HfMo2Mn (F-43m)

HfMo2Mn was derived from TiMo2Mn (F-43m) by replacing Ti by Hf.

Method
PBEsol: plane-wave DFT (VASP), gave the structure
PET-OMat-S: machine-learned potential, relaxed for itself
r2SCAN: meta-GGA DFT (GPAW), relaxed for itself

Computing times, on virtual CPUs of a shared Intel Xeon server
Method | k-points | One run
PBEsol (VASP) | 11×11×11 | not given
r2SCAN (GPAW) | 11×11×11 | 2.6 min on 2 CPUs
RPA@PBEsol (VASP) | n/a | not given
PET-OMat-S | n/a | under 1 s on 1 CPU
One run is the wall time to compute the 4-atom cell from scratch, at fixed geometry with those k-points, plus any analysis of its bands, orbitals and charges, which differs between methods. The RPA's time for a cell covers about twenty starts of its program, on the primitive cell and several k-meshes, which count as one run.

The properties listed below are for a state with no moment on Mn. The formation energy's elemental references include antiferromagnetic fcc Mn. The Fermi velocity is from interpolated bands, which at times puts it 10 to 20% too low. The density of states is a broadened average over interpolated bands, and can be 20% or more from the value at the Fermi level itself.

Structure
data_HfMo2Mn
_symmetry_space_group_name_H-M 'F-43m'
_symmetry_Int_Tables_number 216
_cell_length_a 6.229
_cell_length_b 6.229
_cell_length_c 6.229
_cell_angle_alpha 90
_cell_angle_beta 90
_cell_angle_gamma 90
loop_
_atom_site_label
_atom_site_fract_x
_atom_site_fract_y
_atom_site_fract_z
Hf1 0 0 0
Mn1 0.25 0.25 0.75
Mo1 0 0 0.5
Mo2 0.25 0.25 0.25

Properties
Property | PBEsol | PET-OMat-S | r2SCAN
Formation energy (eV/atom) | −0.043 | −0.031 | 0.086
Volume per atom (Å³) | 15.11 | 15.59 | 15.53
Bulk modulus (GPa) | n/a | 192 | n/a
Density of states at E_F (states/eV per atom) | 0.75 | n/a | 0.79
Mean Fermi velocity (10⁵ m/s) | 4.1 | n/a | 4.0

It has no band gap in PBEsol, and the states at the Fermi level are mainly Mn d and Mo d. The hybrid HSE06 in the program VASP has no result, as it failed a test of convergence.

Stability
At 0 K, PET-OMat-S finds no imaginary vibration in a supercell of 32 atoms. The RPA's numerical error is about 5 meV per atom in a crystal with a clear gap and 15 in one without (40 in a magnetic metal), or at times three times that, so it doesn't resolve smaller differences. Its formation energies count from magnetic elements whose own energies can be 0.1 to 0.2 eV per atom off. In RPA@PBEsol (VASP), at the PBEsol geometry and so with some strain energy, this crystal's formation energy from the elements is −0.041 eV/atom.